Relaxed structures: Sr2AuZn5

In Sr2AuZn5, one Au atom in 4 was replaced by Li, Pd or Pt. All runs used one cell of 32 atoms, in which the atoms and the lattice relaxed.

Sr2AuZn5 (P21/m), relaxed in r2SCAN:
{"group": "P2_1/m", "cell": {"a": 4.471, "b": 9.2, "c": 8.66, "beta": 104.88}, "sites": [["Au", "2e", 0.4418, 0.75, 0.8851], ["Sr", "2a", 0, 0, 0], ["Sr", "2e", 0.1988, 0.25, 0.3973], ["Zn", "2e", 0.3989, 0.25, 0.7974], ["Zn", "4f", 0.183, 0.6134, 0.3661], ["Zn", "4f", 0.3426, 0.513, 0.6859]]}

Sr2AuZn5 (P21/m), relaxed in PBEsol:
{"group": "P2_1/m", "cell": {"a": 4.439, "b": 9.149, "c": 8.513, "beta": 105.04}, "sites": [["Au", "2e", 0.4418, 0.75, 0.8851], ["Sr", "2a", 0, 0, 0], ["Sr", "2e", 0.1978, 0.25, 0.3951], ["Zn", "2e", 0.3981, 0.25, 0.7957], ["Zn", "4f", 0.1845, 0.613, 0.3694], ["Zn", "4f", 0.3424, 0.5146, 0.6855]]}

Li substituting for Au in Sr2AuZn5 (P21/m), 1 in 4, relaxed in r2SCAN:
32
Lattice="-2.2505 8.4211 0 8.9592 -0.0116 0 -4.4796 0.0058 -9.2298" pbc="T T T"
Zn 2.227 2.644 -9.113
Zn -2.242 2.664 -9.121
Zn -2.258 5.325 -8.186
Zn 2.246 5.368 -8.185
Li -2.232 0.943 -6.922
Au 2.223 0.984 -6.922
Sr 4.443 3.348 -6.922
Sr 0.024 3.407 -6.922
Zn -4.497 6.664 -6.922
Zn 0.003 6.741 -6.922
Zn -2.258 5.325 -5.658
Zn 2.246 5.368 -5.659
Zn 2.227 2.644 -4.732
Zn -2.242 2.664 -4.723
Zn -0.009 5.748 -4.493
Zn 4.479 5.812 -4.493
Sr -2.171 8.399 -4.549
Sr 2.152 8.409 -4.538
Zn -0.011 3.066 -3.562
Zn 4.479 3.078 -3.581
Zn 2.24 1.692 -2.301
Zn 6.719 1.686 -2.314
Sr -2.245 5.062 -2.296
Sr 2.234 5.056 -2.319
Au -0.006 7.443 -2.281
Au 4.474 7.437 -2.334
Zn 4.469 3.061 -1.053
Zn -0.001 3.084 -1.034
Zn 4.47 5.742 -0.121
Zn -0.001 5.818 -0.122
Sr 2.308 8.393 -0.066
Sr 6.632 8.403 -0.077

Li substituting for Au in Sr2AuZn5 (P21/m), 1 in 4, relaxed in PBEsol:
32
Lattice="-2.2349 8.2605 0 8.8898 -0.0134 0 -4.4449 0.0067 -9.1901" pbc="T T T"
Zn -2.223 2.613 -9.071
Zn 2.207 2.609 -9.056
Zn -2.242 5.201 -8.153
Zn 2.228 5.233 -8.153
Li -2.21 0.896 -6.893
Au 2.202 0.966 -6.893
Sr 4.415 3.248 -6.893
Sr 0.016 3.323 -6.893
Zn -4.459 6.492 -6.893
Zn 0.003 6.598 -6.893
Zn -2.242 5.201 -5.632
Zn 2.228 5.233 -5.632
Zn -2.223 2.613 -4.714
Zn 2.207 2.609 -4.73
Zn -0.01 5.632 -4.46
Zn 4.443 5.691 -4.458
Sr -2.153 8.243 -4.524
Sr 2.13 8.252 -4.513
Zn 4.442 3.057 -3.574
Zn -0.01 3.035 -3.542
Zn 2.22 1.679 -2.297
Zn 6.665 1.672 -2.298
Sr -2.229 4.989 -2.287
Sr 2.216 4.982 -2.308
Au -0.008 7.305 -2.275
Au 4.437 7.298 -2.32
Zn 4.435 3.028 -1.053
Zn -0.003 3.063 -1.021
Zn 4.434 5.625 -0.135
Zn -0.002 5.698 -0.137
Sr 2.292 8.236 -0.071
Sr 6.575 8.245 -0.082

Pd substituting for Au in Sr2AuZn5 (P21/m), 1 in 4, relaxed in r2SCAN:
32
Lattice="-2.2411 8.3677 0 8.9648 0.0002 0 -4.4824 -0.0001 -9.1417" pbc="T T T"
Sr -4.459 0.007 -9.109
Sr -0.025 0.005 -9.109
Zn -2.244 2.584 -8.991
Zn 2.244 2.631 -9.026
Zn -2.233 5.293 -8.112
Zn 2.234 5.299 -8.111
Pd -2.247 1.018 -6.856
Au 2.24 0.962 -6.856
Sr -0.003 3.312 -6.856
Sr 4.486 3.332 -6.856
Zn 0.002 6.671 -6.856
Zn -4.501 6.764 -6.856
Zn -2.233 5.293 -5.601
Zn 2.234 5.299 -5.601
Zn -2.244 2.584 -4.721
Zn 2.244 2.631 -4.687
Sr -0.025 0.005 -4.604
Sr 4.505 0.007 -4.603
Zn 4.482 5.737 -4.463
Zn 0.002 5.738 -4.446
Zn -0.002 3.07 -3.545
Zn 4.486 3.058 -3.533
Zn 2.247 1.684 -2.28
Zn 6.73 1.684 -2.291
Sr -2.241 5.034 -2.288
Sr 2.241 5.034 -2.282
Au 0.004 7.404 -2.295
Au 4.487 7.404 -2.276
Zn 0.003 3.058 -1.038
Zn 4.481 3.071 -1.026
Zn 0 5.737 -0.108
Zn 4.484 5.738 -0.125

Pd substituting for Au in Sr2AuZn5 (P21/m), 1 in 4, relaxed in PBEsol:
32
Lattice="-2.2236 8.2125 0 8.9002 0.0015 0 -4.4501 -0.0008 -9.1019" pbc="T T T"
Sr -4.425 0.006 -9.067
Sr -0.026 0.004 -9.068
Zn 2.229 2.587 -8.97
Zn -2.228 2.549 -8.944
Zn -2.216 5.167 -8.08
Zn 2.218 5.174 -8.078
Au 2.225 0.944 -6.826
Pd -2.231 1.001 -6.826
Sr -0.005 3.231 -6.826
Sr 4.456 3.257 -6.826
Zn 0.002 6.532 -6.826
Zn -4.467 6.622 -6.826
Zn -2.216 5.167 -5.573
Zn 2.218 5.174 -5.575
Zn -2.228 2.549 -4.709
Zn 2.229 2.587 -4.683
Sr -0.026 0.004 -4.585
Sr 4.475 0.007 -4.585
Zn 0.003 5.627 -4.414
Zn 4.451 5.623 -4.428
Zn 0 3.039 -3.533
Zn 4.453 3.029 -3.52
Zn 2.231 1.668 -2.273
Zn 6.681 1.669 -2.278
Sr -2.224 4.959 -2.278
Sr 2.226 4.959 -2.273
Au 0.005 7.265 -2.282
Au 4.455 7.265 -2.268
Zn 0.003 3.028 -1.031
Zn 4.45 3.04 -1.018
Zn 0 5.623 -0.123
Zn 4.453 5.628 -0.137

Pt substituting for Au in Sr2AuZn5 (P21/m), 1 in 4, relaxed in r2SCAN:
32
Lattice="-2.2435 8.3638 0 8.9644 -0.0026 0 -4.4822 0.0013 -9.1262" pbc="T T T"
Sr -4.439 0.011 -9.069
Sr -0.046 0.012 -9.074
Zn -2.246 2.571 -8.964
Zn 2.244 2.625 -9.012
Zn -2.232 5.298 -8.099
Zn 2.23 5.288 -8.098
Pt -2.247 1.017 -6.845
Au 2.24 0.956 -6.845
Sr -0.011 3.297 -6.845
Sr 4.492 3.325 -6.845
Zn -0.003 6.663 -6.845
Zn -4.496 6.779 -6.845
Zn -2.232 5.298 -5.591
Zn 2.23 5.288 -5.591
Zn -2.246 2.571 -4.725
Zn 2.244 2.625 -4.677
Sr -0.046 0.012 -4.616
Sr 4.526 0.008 -4.62
Zn 4.48 5.722 -4.458
Zn 0.001 5.74 -4.438
Zn -0.005 3.076 -3.542
Zn 4.485 3.053 -3.524
Zn 2.246 1.687 -2.273
Zn 6.728 1.686 -2.29
Sr -2.243 5.035 -2.287
Sr 2.24 5.034 -2.276
Au 0.002 7.404 -2.297
Au 4.484 7.402 -2.266
Zn 0.003 3.055 -1.039
Zn 4.478 3.075 -1.021
Zn -0.002 5.723 -0.105
Zn 4.483 5.739 -0.125

Pt substituting for Au in Sr2AuZn5 (P21/m), 1 in 4, relaxed in PBEsol:
32
Lattice="-2.2258 8.2101 0 8.8991 -0.0011 0 -4.4495 0.0006 -9.0879" pbc="T T T"
Sr -4.404 0.009 -9.03
Sr -0.048 0.01 -9.034
Zn 2.228 2.58 -8.958
Zn -2.23 2.542 -8.921
Zn -2.216 5.17 -8.069
Zn 2.214 5.165 -8.066
Au 2.225 0.938 -6.816
Pt -2.232 1.001 -6.816
Sr -0.012 3.218 -6.816
Sr 4.46 3.251 -6.816
Zn -0.002 6.526 -6.816
Zn -4.462 6.633 -6.816
Zn -2.216 5.17 -5.563
Zn 2.214 5.165 -5.566
Zn -2.23 2.542 -4.71
Zn 2.228 2.58 -4.674
Sr -0.048 0.01 -4.598
Sr 4.495 0.008 -4.602
Zn 0.002 5.632 -4.408
Zn 4.448 5.612 -4.423
Zn -0.002 3.044 -3.531
Zn 4.452 3.024 -3.511
Zn 2.23 1.67 -2.267
Zn 6.68 1.67 -2.277
Sr -2.225 4.961 -2.277
Sr 2.224 4.96 -2.267
Au 0.003 7.265 -2.284
Au 4.452 7.265 -2.26
Zn 0.003 3.024 -1.033
Zn 4.448 3.043 -1.013
Zn -0.002 5.612 -0.121
Zn 4.452 5.631 -0.136
